Relaxed structures: CoNi2Si6

In CoNi2Si6, a fraction x of the Ni atoms was replaced by Pt. Every composition used one cell of 9 atoms with 2 of these sites, and the atoms and the lattice relaxed.

CoNiPtSi6 (Imm2), relaxed in PBEsol (VASP):
{"group": "Imm2", "cell": {"a": 3.844, "b": 5.57, "c": 11.522}, "sites": [["Co", "2a", 0, 0, 0.9979], ["Ni", "2a", 0, 0, 0.3352], ["Pt", "2a", 0, 0, 0.6671], ["Si", "4d", 0, 0.2262, 0.1645], ["Si", "4d", 0, 0.2596, 0.8419], ["Si", "4d", 0, 0.2661, 0.4935]]}

CoPt2Si6 (Immm), relaxed in PBE (CP2K):
{"group": "Immm", "cell": {"a": 3.951, "b": 5.749, "c": 11.948}, "sites": [["Co", "2a", 0, 0, 0], ["Pt", "4i", 0, 0, 0.3345], ["Si", "4h", 0, 0.2737, 0.5], ["Si", "8l", 0, 0.2359, 0.1575]]}
